Relaxed structures: Li2BaSrF6

The amount of Cd in Li2BaSrF6 was varied, by putting it in place of one Li atom in cells of 40 and 20 atoms. In each cell the atoms and the lattice relaxed.

Cd substituting for Li in Li2BaSrF6 (P4/mmm), 12.5% Cd, spin-polarized, relaxed in PBEsol (VASP):
{"group": "I4mm", "cell": {"a": 7.911, "c": 16.157}, "sites": [["Ba", "8c", 0.2442, 0.2442, 0.7443], ["Cd", "2a", 0, 0, 0.3639], ["F", "2a", 0, 0, 0.2212], ["F", "2a", 0, 0, 0.5082], ["F", "2a", 0, 0, 0.7486], ["F", "2a", 0, 0, 0.9951], ["F", "4b", 0, 0.5, 0.0052], ["F", "4b", 0, 0.5, 0.2497], ["F", "8d", 0, 0.2486, 0.8752], ["F", "8d", 0, 0.2497, 0.6253], ["F", "8d", 0, 0.2521, 0.1136], ["F", "8d", 0, 0.2714, 0.3998], ["Li", "2a", 0, 0, 0.1104], ["Li", "2a", 0, 0, 0.6219], ["Li", "2a", 0, 0, 0.8766], ["Li", "4b", 0, 0.5, 0.1193], ["Li", "4b", 0, 0.5, 0.3842], ["Sr", "8c", 0.2458, 0.2458, 0.0012]]}

Cd substituting for Li in Li2BaSrF6 (P4/mmm), 25% Cd, spin-polarized, relaxed in PBEsol (VASP):
20
Lattice="-3.8982 3.8982 0 -3.8982 -3.8982 0 3.8982 0 9.8349" pbc="T T T"
Cd -1.949 -1.949 2.268
Li -1.949 1.949 3.223
F -3.961 -1.949 3.303
F -5.847 -0.063 3.303
F -1.949 0.063 3.303
F -3.835 1.949 3.303
Sr -3.898 0 4.848
Sr 0 0 4.848
F -1.949 -1.949 5.156
F -1.949 1.949 5.194
Li -1.949 -1.949 6.959
Li -1.949 1.949 7.029
F -0.014 -1.949 7.192
F -1.949 -0.014 7.192
F 1.949 0.014 7.192
F 0.014 1.949 7.192
Ba -3.898 0 8.957
Ba 0 0 8.957
F -1.949 1.949 9.171
F -1.949 -1.949 9.429
